Relaxed structures: Ag3In3AuSb

In Ag3In3AuSb, every In atom was replaced by Al, Pd, Pb or Bi. Each began in the structure of Ag3In3AuSb, and the atoms and the lattice relaxed within its symmetry.

Ag3In3AuSb (Pmm2), unstable to distortion according to a learned potential, relaxed in PBEsol:
{"group": "Pmm2", "cell": {"a": 4.197, "b": 9.087, "c": 4.415}, "sites": [["Ag", "1c", 0.5, 0, 0.7908], ["Ag", "2g", 0, 0.2107, 0.8173], ["Au", "1a", 0, 0, 0.3241], ["In", "1b", 0, 0.5, 0.0913], ["In", "2h", 0.5, 0.2126, 0.2832], ["Sb", "1d", 0.5, 0.5, 0.5927]]}

Ag3Bi3AuSb (Pmm2), held on the lattice of Ag3In3AuSb, relaxed in PBEsol:
{"group": "Pmm2", "cell": {"a": 4.197, "b": 9.086, "c": 4.416}, "sites": [["Ag", "1c", 0.5, 0, 0.7784], ["Ag", "2g", 0, 0.2122, 0.7815], ["Au", "1a", 0, 0, 0.2905], ["Bi", "1b", 0, 0.5, 0.1406], ["Bi", "2h", 0.5, 0.2164, 0.2782], ["Sb", "1d", 0.5, 0.5, 0.6711]]}
